Relaxed structures: HfTiNi2Ge4

One point defect at a time was put into HfTiNi2Ge4: Hf-on-Ni antisite; Ni-on-Hf antisite; Ti interstitial. The perfect cell has 32 atoms. Its lattice was held, and the atoms relaxed.

A neutral Hf-on-Ni antisite in HfTiNi2Ge4 (P4mm), 32-atom cell, relaxed in r2SCAN:
32
Lattice="0 -7.4888 0 -7.4888 0 0 3.7444 3.7444 -8.6369" pbc="T T T"
Hf 0.032 0 -8.622
Hf 3.712 0 -8.622
Hf -3.75 -3.744 -8.545
Hf 0.006 -3.744 -8.545
Ge -3.736 -1.865 -6.451
Ge -0.009 -1.865 -6.451
Ge -1.872 0 -6.464
Ge 1.872 0 -6.503
Ge -3.736 1.865 -6.451
Ge -0.009 1.865 -6.451
Ge -1.872 -3.744 -6.415
Ge 1.872 -3.744 -6.45
Ti 1.872 -1.88 -4.513
Ti 1.872 1.88 -4.513
Ti -1.872 -5.566 -4.424
Ti -1.872 -1.923 -4.424
Ge -3.594 0 -3.914
Ge -0.151 0 -3.914
Ge -3.761 -3.744 -3.695
Ge 0.016 -3.744 -3.695
Ni -3.749 -5.626 -2.264
Ni 0.004 -5.626 -2.264
Ni -5.617 -3.744 -2.274
Ni -1.872 -3.744 -2.254
Ni -3.749 -1.863 -2.264
Ni 0.004 -1.863 -2.264
Hf -5.617 0 -2.297
Ni -1.872 0 -2.262
Ge -1.872 -5.639 -0.835
Ge -1.872 -1.85 -0.835
Ge -5.617 -5.514 -0.622
Ge -5.617 -1.975 -0.622

A neutral Hf-on-Ni antisite in HfTiNi2Ge4 (P4mm), 32-atom cell, relaxed in PBEsol:
32
Lattice="0 -7.4623 0 -7.4623 0 0 3.7311 3.7311 -8.5282" pbc="T T T"
Hf -3.739 -3.731 -8.449
Hf 0.008 -3.731 -8.449
Ge 1.866 -3.731 -6.368
Ge -3.723 -1.858 -6.37
Ge -0.008 -1.858 -6.37
Ge -1.866 0 -6.388
Ge 1.866 0 -6.424
Ge -3.723 1.858 -6.37
Ge -0.008 1.858 -6.37
Ge -1.866 -3.731 -6.333
Ti -1.866 -5.54 -4.351
Ti -1.866 -1.922 -4.351
Ti 1.866 -1.874 -4.443
Ti 1.866 1.874 -4.443
Ge -3.589 0 -3.895
Ge -0.142 0 -3.895
Ge -3.752 -3.731 -3.681
Ge 0.021 -3.731 -3.681
Hf -5.597 0 -2.267
Ni -3.736 -5.605 -2.235
Ni 0.005 -5.605 -2.235
Ni -5.597 -3.731 -2.233
Ni -1.866 -3.731 -2.228
Ni -3.736 -1.857 -2.235
Ni 0.005 -1.857 -2.235
Ni -1.866 0 -2.242
Ge -1.866 -5.622 -0.795
Ge -1.866 -1.84 -0.795
Ge -5.597 -5.503 -0.579
Ge -5.597 -1.96 -0.579
Hf -3.693 -3.731 -0.005
Hf -0.038 -3.731 -0.005

A neutral Ni-on-Hf antisite in HfTiNi2Ge4 (P4mm), 32-atom cell, relaxed in r2SCAN:
{"group": "I4mm", "cell": {"a": 7.489, "c": 17.274}, "sites": [["Ge", "2a", 0, 0, 0.2146], ["Ge", "2a", 0, 0, 0.7156], ["Ge", "4b", 0, 0.5, 0.2171], ["Ge", "8c", 0.242, 0.242, 0.0473], ["Ge", "8d", 0, 0.249, 0.3755], ["Ge", "8d", 0, 0.2513, 0.8753], ["Hf", "2a", 0, 0, 0.5007], ["Hf", "4b", 0, 0.5, 0.0013], ["Ni", "2a", 0, 0, 0.9712], ["Ni", "8d", 0, 0.2487, 0.6305], ["Ni", "8d", 0, 0.2537, 0.1322], ["Ti", "8c", 0.248, 0.248, 0.7574]]}

A neutral Ni-on-Hf antisite in HfTiNi2Ge4 (P4mm), 32-atom cell, relaxed in PBEsol:
{"group": "I4mm", "cell": {"a": 7.462, "c": 17.056}, "sites": [["Ge", "2a", 0, 0, 0.217], ["Ge", "2a", 0, 0, 0.717], ["Ge", "4b", 0, 0.5, 0.2185], ["Ge", "8c", 0.2409, 0.2409, 0.0446], ["Ge", "8d", 0, 0.2489, 0.3751], ["Ge", "8d", 0, 0.2505, 0.8762], ["Hf", "2a", 0, 0, 0.5017], ["Hf", "4b", 0, 0.5, 0.0019], ["Ni", "2a", 0, 0, 0.978], ["Ni", "8d", 0, 0.2493, 0.6299], ["Ni", "8d", 0, 0.2528, 0.132], ["Ti", "8c", 0.2472, 0.2472, 0.7565]]}

A neutral Ti interstitial in HfTiNi2Ge4 (P4mm), 32-atom cell, relaxed in r2SCAN:
{"group": "I4mm", "cell": {"a": 7.489, "c": 17.274}, "sites": [["Ge", "2a", 0, 0, 0.2947], ["Ge", "2a", 0, 0, 0.8173], ["Ge", "4b", 0, 0.5, 0.2986], ["Ge", "8c", 0.2475, 0.2475, 0.4662], ["Ge", "8d", 0, 0.2439, 0.1235], ["Ge", "8d", 0, 0.2783, 0.6137], ["Hf", "8c", 0.2499, 0.2499, 0.2496], ["Ni", "8d", 0, 0.2463, 0.3806], ["Ni", "8d", 0, 0.2618, 0.8865], ["Ti", "2a", 0, 0, 0.0048], ["Ti", "2a", 0, 0, 0.5069], ["Ti", "2a", 0, 0, 0.6798], ["Ti", "4b", 0, 0.5, 0.0029]]}

A neutral Ti interstitial in HfTiNi2Ge4 (P4mm), 32-atom cell, relaxed in PBEsol:
{"group": "I4mm", "cell": {"a": 7.462, "c": 17.056}, "sites": [["Ge", "2a", 0, 0, 0.2922], ["Ge", "2a", 0, 0, 0.8185], ["Ge", "4b", 0, 0.5, 0.2958], ["Ge", "8c", 0.2476, 0.2476, 0.4681], ["Ge", "8d", 0, 0.2436, 0.1236], ["Ge", "8d", 0, 0.2778, 0.6137], ["Hf", "8c", 0.249, 0.249, 0.7503], ["Ni", "8d", 0, 0.2459, 0.3803], ["Ni", "8d", 0, 0.2639, 0.8864], ["Ti", "2a", 0, 0, 0.0036], ["Ti", "2a", 0, 0, 0.5063], ["Ti", "2a", 0, 0, 0.6803], ["Ti", "4b", 0, 0.5, 0.0021]]}
